Relaxed structures: Cd5Zn5S8Se2

One point defect at a time was put into Cd5Zn5S8Se2: Zn vacancy (site 4 of 5); Se vacancy (site 1 of 2); Se vacancy (site 2 of 2). The perfect cell has 40 atoms. Its lattice was held, and the atoms relaxed.

A neutral Zn vacancy (site 4 of 5) in Cd5Zn5S8Se2 (Cm), 40-atom cell, spin-polarized, relaxed in r2SCAN:
39
Lattice="0 7.9755 0 -1.1253 0 7.9542 14.4688 -1.9939 0.0179" pbc="T T T"
Cd 2.665 -0.001 0.385
Cd 2.682 3.988 0.384
S 4.217 1.987 0.634
S 4.217 5.988 0.635
Zn 8.849 3.989 1.145
S 9.985 2.002 1.243
S 9.988 5.974 1.244
Zn 14.024 0.006 1.932
Zn 14.027 3.982 1.938
S 0.815 0.001 2.107
S 0.833 3.987 2.116
Cd 5.474 1.942 2.851
Cd 5.471 6.032 2.853
Se 7.162 3.988 3.012
Se 7.212 -0.002 3.08
Cd 11.051 1.983 3.498
Cd 11.057 5.992 3.5
S 12.595 0.002 3.805
S 12.589 3.985 3.802
Cd 2.019 0.002 4.334
Cd 2.04 3.986 4.35
S 3.6 1.984 4.572
S 3.595 5.992 4.573
Zn 8.216 3.989 5.247
Zn 8.193 -0.001 5.322
S 9.458 1.998 5.492
S 9.461 5.978 5.493
Zn 13.443 0.002 6.005
Zn 13.457 3.986 5.992
S 0.254 0.002 6.156
S 0.261 3.985 6.16
Cd 4.86 1.907 6.771
Cd 4.858 6.069 6.771
Se 6.467 3.989 6.969
Se 6.619 0 7.185
Zn 10.526 2.006 7.6
Zn 10.529 5.969 7.602
S 11.841 0.002 7.758
S 11.866 3.986 7.752

A neutral Zn vacancy (site 4 of 5) in Cd5Zn5S8Se2 (Cm), 40-atom cell, spin-polarized, relaxed in PBEsol (doubtful):
39
Lattice="0 7.924 0 -1.1166 0 7.8972 14.3399 -1.981 0.0153" pbc="T T T"
Cd 2.647 -0.001 0.38
Cd 2.661 3.962 0.38
S 4.18 1.975 0.626
S 4.18 5.948 0.627
Zn 8.787 3.963 1.147
S 9.867 1.955 1.231
S 9.872 5.969 1.233
Zn 13.901 0.007 1.916
Zn 13.903 3.955 1.922
S 0.813 0.001 2.094
S 0.835 3.961 2.107
Cd 5.432 1.911 2.823
Cd 5.429 6.013 2.824
Se 7.184 -0.001 2.994
Se 7.087 3.963 2.983
Cd 10.942 1.972 3.468
Cd 10.949 5.952 3.469
S 12.473 0.003 3.772
S 12.466 3.959 3.769
Cd 2.011 0.003 4.301
Cd 2.045 3.96 4.32
S 3.583 1.965 4.54
S 3.579 5.959 4.54
Zn 8.126 3.963 5.207
Zn 8.074 -0.001 5.28
S 9.355 1.978 5.448
S 9.359 5.946 5.449
Zn 13.34 3.959 5.944
Zn 13.328 0.003 5.957
S 0.259 0.002 6.107
S 0.27 3.959 6.109
Cd 4.826 1.87 6.726
Cd 4.824 6.054 6.724
Se 6.398 3.963 6.93
Se 6.575 -0.001 7.209
Zn 10.423 1.995 7.553
Zn 10.428 5.929 7.555
S 11.733 0.003 7.697
S 11.757 3.959 7.692

A neutral Se vacancy (site 1 of 2) in Cd5Zn5S8Se2 (Cm), 40-atom cell, relaxed in r2SCAN:
39
Lattice="0 7.9755 0 -1.1253 0 7.9542 14.4688 -1.9939 0.0179" pbc="T T T"
Cd 2.83 3.992 0.297
Cd 2.728 -0.002 0.372
S 4.346 1.948 0.42
S 4.353 6.03 0.415
Zn 8.62 3.988 1.148
S 9.982 2.004 1.313
S 9.988 5.969 1.315
Zn 8.924 -0.003 1.602
Zn 14.085 0.026 1.941
Zn 14.061 3.962 1.933
S 0.835 -0.007 2.085
S 0.926 3.994 2.079
Cd 5.36 2.046 2.714
Cd 5.36 5.929 2.71
Se 7.041 -0.001 3.074
Se 7.122 3.988 3.073
Cd 11.01 1.988 3.688
Cd 11.034 5.986 3.683
S 12.581 0.009 3.8
S 12.558 3.978 3.81
Cd 2.077 -0.005 4.316
Cd 2.127 3.992 4.369
S 3.653 1.968 4.57
S 3.662 6.007 4.572
Zn 7.839 -0.006 5.423
Zn 8.092 3.99 5.358
S 9.277 1.932 5.579
S 9.293 6.041 5.576
Zn 13.491 -0.001 5.995
Zn 13.476 3.988 6.005
S 0.267 -0.004 6.138
S 0.275 3.991 6.135
Cd 5.218 1.463 6.643
Cd 5.231 6.526 6.642
Se 6.304 3.991 6.988
Zn 10.534 1.97 7.579
Zn 10.543 6.004 7.584
S 11.855 0.005 7.762
S 11.816 3.981 7.752

A neutral Se vacancy (site 1 of 2) in Cd5Zn5S8Se2 (Cm), 40-atom cell, relaxed in PBEsol:
39
Lattice="0 7.924 0 -1.1166 0 7.8972 14.3399 -1.981 0.0153" pbc="T T T"
Cd 2.815 3.967 0.29
Cd 2.708 -0.004 0.367
S 4.315 1.933 0.407
S 4.324 5.993 0.401
Zn 8.544 3.962 1.141
S 9.893 1.995 1.304
S 9.899 5.926 1.306
Zn 8.835 -0.003 1.589
Zn 13.966 0.027 1.925
Zn 13.937 3.935 1.921
S 0.837 -0.008 2.07
S 0.933 3.97 2.063
Cd 5.309 2.029 2.689
Cd 5.309 5.894 2.685
Se 6.964 -0.001 3.065
Se 7.048 3.962 3.052
Cd 10.903 1.969 3.661
Cd 10.927 5.953 3.656
S 12.47 0.01 3.77
S 12.437 3.951 3.78
Cd 2.063 -0.005 4.282
Cd 2.114 3.966 4.336
S 3.623 1.954 4.538
S 3.632 5.969 4.541
Zn 8.026 3.965 5.32
Zn 7.723 -0.006 5.419
S 9.186 1.913 5.536
S 9.202 6.008 5.534
Zn 13.374 -0.002 5.95
Zn 13.357 3.963 5.957
S 0.274 -0.005 6.091
S 0.281 3.966 6.089
Cd 5.17 1.46 6.587
Cd 5.184 6.479 6.586
Se 6.236 3.966 6.935
Zn 10.44 1.958 7.52
Zn 10.449 5.964 7.526
S 11.755 0.005 7.705
S 11.715 3.955 7.695

A neutral Se vacancy (site 2 of 2) in Cd5Zn5S8Se2 (Cm), 40-atom cell, relaxed in r2SCAN:
39
Lattice="0 7.9755 0 -1.1253 0 7.9542 14.4688 -1.9939 0.0179" pbc="T T T"
Cd 2.731 -0.004 0.42
Cd 2.791 3.992 0.511
Zn 9.045 -0.005 0.805
S 4.273 1.957 0.833
S 4.281 6.02 0.837
Zn 8.619 3.99 1.197
S 10.008 2.012 1.284
S 10.021 5.961 1.288
Zn 14.045 -0.003 1.919
Zn 14.023 3.99 1.916
S 0.804 -0.006 2.103
S 0.806 3.994 2.107
Cd 5.777 1.46 3.02
Se 6.986 3.99 3.008
Cd 5.785 6.526 3.024
Cd 11.095 1.973 3.606
Cd 11.112 6.001 3.616
S 12.637 0.008 3.829
S 12.598 3.98 3.82
Cd 2.055 -0.002 4.346
Cd 2.106 3.99 4.312
S 3.636 1.973 4.524
S 3.641 6.003 4.522
Zn 7.947 -0.002 5.139
Zn 8.109 3.988 5.162
S 9.316 1.944 5.42
S 9.321 6.03 5.42
Zn 13.536 0.022 6.031
Zn 13.527 3.965 6.014
S 0.287 -0.004 6.191
S 0.362 3.991 6.218
Cd 4.668 2.057 6.809
Cd 4.667 5.918 6.808
Se 6.352 -0.001 6.978
Se 6.448 3.988 6.966
Zn 10.517 1.99 7.492
Zn 10.527 5.985 7.489
S 11.824 0.005 7.724
S 11.808 3.982 7.702

A neutral Se vacancy (site 2 of 2) in Cd5Zn5S8Se2 (Cm), 40-atom cell, relaxed in PBEsol:
39
Lattice="0 7.924 0 -1.1166 0 7.8972 14.3399 -1.981 0.0153" pbc="T T T"
Cd 2.713 -0.005 0.424
Cd 2.781 3.967 0.52
Zn 8.966 -0.006 0.788
S 4.245 1.939 0.851
S 4.254 5.987 0.857
Zn 8.548 3.965 1.184
S 9.923 2.004 1.275
S 9.937 5.917 1.279
Zn 13.921 -0.002 1.901
Zn 13.894 3.964 1.894
S 0.803 -0.008 2.092
S 0.807 3.969 2.097
Cd 5.723 1.465 3.022
Se 6.913 3.965 2.982
Cd 5.733 6.472 3.027
Cd 10.992 1.96 3.583
Cd 11.011 5.963 3.593
S 12.527 0.008 3.802
S 12.486 3.953 3.792
Cd 2.038 -0.003 4.317
Cd 2.092 3.965 4.284
S 3.605 1.958 4.499
S 3.612 5.966 4.498
Zn 7.804 -0.002 5.001
Zn 8.051 3.962 5.118
S 9.214 1.917 5.364
S 9.22 6.004 5.364
Zn 13.424 0.024 5.989
Zn 13.411 3.937 5.971
S 0.296 -0.005 6.153
S 0.378 3.966 6.183
Cd 4.625 2.039 6.773
Cd 4.624 5.884 6.773
Se 6.289 -0.001 6.909
Se 6.386 3.962 6.909
Zn 10.412 1.971 7.42
Zn 10.423 5.951 7.417
S 11.699 3.955 7.637
S 11.722 0.005 7.664
